Orthorhombic Zn4SeS2Te from first principles

This crystal was derived from Zn4Se3Te (Amm2; itself made from ZnSe by substitution) by replacing 66.7% of the Se by S in an ordered pattern.

VASP relaxed the cell in PBEsol, with PBE PAW potentials (S, Zn, Se, Te), a 450 eV cutoff, Gaussian smearing of 0.02 eV. A copy was also relaxed with the machine-learned potential PET-MAD-S 1.6.

Computing times, on virtual CPUs of a shared server
Method | k-points | One run
PBEsol (VASP) | 6×4×4 | 2.2 min on 1 CPU
PET-MAD-S 1.6 | n/a | under 1 s on 1 CPU
One run is the wall time to compute the 8-atom cell from scratch, at fixed geometry with those k-points, plus any analysis of its bands, orbitals and charges, which differs between methods.

Spin-orbit coupling is left out of the properties listed below, though the crystal holds Te. The formation energy's elemental references include the S8 molecule.

The crystal is orthorhombic (Amm2). Its primitive cell in fractional coordinates:
a, b, c = 3.974, 6.864, 6.864 Å; α, β, γ = 70.68°, 90°, 90°
Zn 0 0.5206 0.0021
Zn 0.5 0.495 0.495
Zn 0.5 0.9823 0.9823
Zn 0 0.0021 0.5206
S 0.5 0.6235 0.1263
S 0.5 0.1263 0.6235
Se 0 0.6252 0.6252
Te 0 0.1251 0.1251

Property | Method and value
Band gap (eV) | PBEsol gives 0.75
Formation energy (eV/atom) | PBEsol gives −0.627, PET-MAD-S 1.6 gives −0.830
Volume per atom (Å³) | PBEsol gives 22.08, PET-MAD-S 1.6 gives 22.51
Bulk modulus (GPa) | PBEsol gives 66, PET-MAD-S 1.6 gives 62
Harmonic-mean electron mass (m_e) | PBEsol gives 0.122
Harmonic-mean hole mass (m_e) | PBEsol gives 0.26
Shear modulus (GPa) | PBEsol gives 30, PET-MAD-S 1.6 gives 30

In PBEsol the gap is direct; the valence edge is mainly Te p; the conduction edge is mainly Zn s and S s. The force field Stillinger-Weber disagrees on the bulk modulus, giving 86 GPa.

At 0 K, PBEsol finds no imaginary vibration at the zone centre.